Relaxed structures: UPdIn

Films of UPdIn with (10-10) faces were cut to different thicknesses. Each has the bulk's composition, and bare surfaces. Indices refer to the conventional cell of the ordered crystal (P-62m). The in-plane lattice was held at the bulk's, and all atoms relaxed.

UPdIn (P-62m), spin-polarized, relaxed in PBEsol:
{"group": "P-62m", "cell": {"a": 7.163, "c": 4.223}, "sites": [["In", "3g", 0, 0.2454, 0.5], ["Pd", "1a", 0, 0, 0], ["Pd", "2d", "1/3", "2/3", 0.5], ["U", "3f", 0, 0.5755, 0]]}

UPdIn (P-62m), spin-polarized, relaxed in LDA:
{"group": "P-62m", "cell": {"a": 7.091, "c": 4.185}, "sites": [["In", "3g", 0, 0.2458, 0.5], ["Pd", "1a", 0, 0, 0], ["Pd", "2d", "1/3", "2/3", 0.5], ["U", "3f", 0, 0.5763, 0]]}

The (10-10) surface of UPdIn (P-62m), 6.2 Å film, spin-polarized, relaxed in PBEsol:
9
Lattice="7.1634 0 0 0 4.2226 0 0 0 18.2674" pbc="T T F"
U 1.849 0 6.814
Pd 7.163 2.111 7.231
In 4.45 2.111 7.263
Pd 3.809 0 9.134
U 6.654 0 9.134
In 2.011 2.111 9.134
In 4.45 2.111 11.004
Pd 7.163 2.111 11.037
U 1.849 0 11.453

The (10-10) surface of UPdIn (P-62m), 6.2 Å film, spin-polarized, relaxed in LDA:
9
Lattice="7.0909 0 0 0 4.1854 0 0 0 18.2674" pbc="T T F"
U 1.806 0 6.856
In 4.395 2.093 7.256
Pd 7.082 2.093 7.266
Pd 3.809 0 9.134
U 6.607 0 9.134
In 2.021 2.093 9.134
In 4.395 2.093 11.011
Pd 7.082 2.093 11.002
U 1.806 0 11.411

The (10-10) surface of UPdIn (P-62m), 12.4 Å film, spin-polarized, relaxed in PBEsol:
18
Lattice="7.1634 0 0 0 4.2226 0 0 0 24.4711" pbc="T T F"
U 1.76 0 6.886
In 4.37 2.111 7.209
Pd 7.103 2.111 7.294
Pd 3.673 0 9.101
U 6.651 0 9.158
In 1.91 2.111 9.261
In 4.545 2.111 10.592
Pd 0.061 2.111 11.254
U 2.162 0 11.827
U 5.744 0 12.644
Pd 3.643 2.111 13.217
In 0.963 2.111 13.879
In 5.492 2.111 15.21
U 3.069 0 15.313
Pd 0.092 0 15.371
Pd 3.521 2.111 17.177
In 0.789 2.111 17.262
U 5.342 0 17.585

The (10-10) surface of UPdIn (P-62m), 12.4 Å film, spin-polarized, relaxed in LDA:
18
Lattice="7.0909 0 0 0 4.1854 0 0 0 24.4711" pbc="T T F"
U 1.72 0 6.957
In 4.313 2.093 7.24
Pd 7.021 2.093 7.348
Pd 3.651 0 9.119
U 6.593 0 9.171
In 1.899 2.093 9.3
In 4.506 2.093 10.607
Pd 0.061 2.093 11.265
U 2.146 0 11.824
U 5.692 0 12.647
Pd 3.607 2.093 13.206
In 0.961 2.093 13.864
In 5.444 2.093 15.171
U 3.047 0 15.3
Pd 0.106 0 15.352
Pd 3.475 2.093 17.124
In 0.767 2.093 17.231
U 5.265 0 17.514
